Relaxed structures: Ge3N4

Films of Ge3N4 with (0001) faces were cut to different thicknesses. Each has the bulk's composition, and bare surfaces. The in-plane lattice was held at the bulk's, and all atoms relaxed.

The (0001) surface of Ge3N4 (P63/m), 4.7 Å film, relaxed in PBE (GPAW):
21
Lattice="8.1571 0 0 -4.0785 7.0642 0 0 0 16.1132" pbc="T T F"
N 0 4.709 6.127
N 5.564 0.418 6.39
N 1.658 2.036 6.39
N 5.013 4.61 6.39
Ge 0.127 2.877 6.619
Ge -1.651 5.515 6.619
Ge 1.523 5.736 6.619
Ge 5.643 1.311 8.057
Ge 2.392 1.522 8.057
N 4.079 2.355 8.057
N -1.064 2.592 8.057
Ge 4.201 4.231 8.057
N 2.365 4.847 8.057
N -1.302 6.689 8.057
Ge 0.127 2.877 9.494
Ge -1.651 5.515 9.494
Ge 1.523 5.736 9.494
N 5.564 0.418 9.724
N 1.658 2.036 9.724
N 5.013 4.61 9.724
N 0 4.709 9.986

The (0001) surface of Ge3N4 (P63/m), 6.2 Å film, relaxed in PBE (GPAW):
28
Lattice="8.1571 0 0 -4.0785 7.0642 0 0 0 17.6698" pbc="T T F"
N 0 4.709 6.171
N 5.413 0.328 6.368
N 1.656 2.212 6.368
N 5.167 4.524 6.368
Ge 0.079 2.914 6.72
Ge -1.594 5.539 6.72
Ge 1.515 5.676 6.72
Ge 5.606 1.285 7.924
Ge 2.388 1.567 7.924
Ge 4.242 4.212 7.924
N -1.036 2.392 8.088
N 4.079 2.355 8.121
N 2.525 4.971 8.088
N -1.489 6.766 8.088
N 0 4.709 9.549
N 5.567 0.298 9.582
N 1.553 2.094 9.582
N 5.115 4.672 9.582
Ge -0.163 2.852 9.746
Ge 1.69 5.497 9.746
Ge -1.527 5.78 9.746
Ge 2.563 1.389 10.95
Ge 5.673 1.525 10.95
Ge 4 4.15 10.95
N -1.088 2.54 11.302
N 2.423 4.852 11.302
N -1.335 6.737 11.302
N 4.079 2.355 11.499

The (0001) surface of Ge3N4 (P63/m), 7.8 Å film, relaxed in PBE (GPAW):
35
Lattice="8.1571 0 0 -4.0785 7.0642 0 0 0 19.2264" pbc="T T F"
N 0 4.709 6.14
N 5.464 0.32 6.382
N 1.624 2.172 6.382
N 5.148 4.572 6.382
Ge 0.051 2.902 6.665
Ge -1.591 5.569 6.665
Ge 1.54 5.657 6.665
Ge 5.581 1.258 7.974
Ge 2.377 1.602 7.974
N 4.079 2.355 8.036
N -1.116 2.465 8.039
Ge 4.277 4.205 7.974
N 2.501 4.865 8.039
N -1.386 6.798 8.039
N 5.705 0.299 9.613
N 1.485 1.974 9.613
Ge -0.167 2.834 9.613
N 0 4.709 9.613
N 5.046 4.791 9.613
Ge 1.708 5.503 9.613
Ge -1.541 5.792 9.613
N 4.079 2.355 11.191
N -1.116 2.465 11.187
N 2.501 4.865 11.187
N -1.386 6.798 11.187
Ge 5.581 1.258 11.252
Ge 2.377 1.602 11.252
Ge 4.277 4.205 11.252
Ge 0.051 2.902 12.562
Ge -1.591 5.569 12.562
Ge 1.54 5.657 12.562
N 5.464 0.32 12.845
N 1.624 2.172 12.845
N 5.148 4.572 12.845
N 0 4.709 13.086
